Monoclinic SnTiMoS5Se from first principles

SnTiMoS5Se was derived from SnPt2S5Se (Cm; itself made from PtS2 by substitution) by replacing Pt by Ti, then replacing 50% of the Ti by Mo in an ordered pattern.

The geometry is from r2SCAN+rVV10 (our DFT code, 500 eV cutoff) under symmetry constraints. Values from rVV10 (our DFT code) follow a separate relaxation.

Computing times, on virtual CPUs of a shared AMD EPYC server
Method | k-points | One run
r2SCAN+rVV10 (our DFT code) | 9×9×4 | 3.1 min on 1 CPU
rVV10 (our DFT code) | 9×9×4 | 2.3 min on 1 CPU
SCAN (VASP) | 9×9×4 | not given
TASK (VASP) | 9×9×4 | not given
One run is the wall time to compute the 9-atom cell from scratch, at fixed geometry with those k-points, plus any analysis of its bands, orbitals and charges, which differs between methods.

A machine-learned potential finds that this structure, once disturbed, distorts and gains at least 21 meV per atom. The formation energy's elemental references include the S8 molecule. The density of states is a broadened average over interpolated bands, and can be 20% or more from the value at the Fermi level itself.

The crystal is monoclinic (Cm). Its primitive cell in extended XYZ format, in Å:
9
Lattice="6.5756 -1.7146 -0.1645 6.5756 1.7146 -0.1645 -2.1793 0 8.3" pbc="T T T"
S 2.249 0 1.268
S 8.742 0 6.675
S 0.651 0 4.33
S 10.334 0 3.603
S 5.819 0 1.646
Se 5.163 0 6.343
Sn 13.097 0 -0.199
Mo 2.864 0 5.201
Ti 8.119 0 2.689

Property | Method and value
Formation energy (eV/atom) | r2SCAN+rVV10 gives −0.886, rVV10 gives −0.787
Volume per atom (Å³) | r2SCAN+rVV10 gives 20.66, rVV10 gives 21.21
Bulk modulus (GPa) | rVV10 gives 38
Density of states within 0.4 eV of E_F (states/eV per atom) | r2SCAN+rVV10 gives 0.44, rVV10 gives 0.49
Shear modulus (GPa) | rVV10 gives 22

It has no band gap in r2SCAN+rVV10, and the states at the Fermi level are mainly Mo d and S p.

At 0 K, r2SCAN+rVV10 finds no imaginary vibration at the zone centre.